Relaxed structures: Fe3Co

Biaxial strain was applied to Fe3Co in the (010) plane. Positive strain is tensile. Indices refer to the conventional cell of the ordered crystal (Immm). On the cubic axes of the simpler crystal in which Fe and Co aren't told apart, (010) is of the type {110}. The atoms and the rest of the lattice relaxed, so that the only stress is the imposed one.

Fe3Co (Immm), spin-polarized, relaxed in r2SCAN (VASP):
{"group": "Immm", "cell": {"a": 2.832, "b": 4.01, "c": 8.086}, "sites": [["Co", "2c", 0, 0, 0.5], ["Fe", "2a", 0, 0, 0], ["Fe", "4j", 0, 0.5, 0.2458]]}

Fe3Co (Immm), +1.5% biaxial strain in the (010) plane, spin-polarized, relaxed in r2SCAN (VASP):
{"group": "Immm", "cell": {"a": 2.875, "b": 3.97, "c": 8.208}, "sites": [["Co", "2c", 0, 0, 0.5], ["Fe", "2a", 0, 0, 0], ["Fe", "4j", 0, 0.5, 0.2453]]}

Fe3Co (Immm), +1.5% biaxial strain in the (010) plane, spin-polarized, relaxed in PBEsol (Quantum ESPRESSO):
{"group": "Immm", "cell": {"a": 2.84, "b": 3.927, "c": 8.083}, "sites": [["Co", "2c", 0, 0, 0.5], ["Fe", "2a", 0, 0, 0], ["Fe", "4j", 0, 0.5, 0.2485]]}

Fe3Co (Immm), +3% biaxial strain in the (010) plane, spin-polarized, relaxed in r2SCAN (VASP):
{"group": "Immm", "cell": {"a": 2.917, "b": 3.93, "c": 8.329}, "sites": [["Co", "2c", 0, 0, 0.5], ["Fe", "2a", 0, 0, 0], ["Fe", "4j", 0, 0.5, 0.2447]]}

Fe3Co (Immm), +3% biaxial strain in the (010) plane, spin-polarized, relaxed in PBEsol (Quantum ESPRESSO):
{"group": "Immm", "cell": {"a": 2.882, "b": 3.883, "c": 8.202}, "sites": [["Co", "2c", 0, 0, 0.5], ["Fe", "2a", 0, 0, 0], ["Fe", "4j", 0, 0.5, 0.2485]]}

Fe3Co (Immm), +4.5% biaxial strain in the (010) plane, spin-polarized, relaxed in r2SCAN (VASP):
{"group": "Immm", "cell": {"a": 2.96, "b": 3.888, "c": 8.451}, "sites": [["Co", "2c", 0, 0, 0.5], ["Fe", "2a", 0, 0, 0], ["Fe", "4j", 0, 0.5, 0.2441]]}

Fe3Co (Immm), +4.5% biaxial strain in the (010) plane, spin-polarized, relaxed in PBEsol (Quantum ESPRESSO):
{"group": "Immm", "cell": {"a": 2.924, "b": 3.838, "c": 8.322}, "sites": [["Co", "2c", 0, 0, 0.5], ["Fe", "2a", 0, 0, 0], ["Fe", "4j", 0, 0.5, 0.2486]]}

Fe3Co (Immm), +4.5% biaxial strain in the (010) plane, other dimensions held, spin-polarized, relaxed in r2SCAN (VASP):
{"group": "Immm", "cell": {"a": 2.96, "b": 4.01, "c": 8.451}, "sites": [["Co", "2c", 0, 0, 0.5], ["Fe", "2a", 0, 0, 0], ["Fe", "4j", 0, 0.5, 0.2436]]}

Fe3Co (Immm), +4.5% biaxial strain in the (010) plane, other dimensions held, spin-polarized, relaxed in PBEsol (Quantum ESPRESSO):
{"group": "Immm", "cell": {"a": 2.924, "b": 3.97, "c": 8.322}, "sites": [["Co", "2c", 0, 0, 0.5], ["Fe", "2a", 0, 0, 0], ["Fe", "4j", 0, 0.5, 0.2478]]}
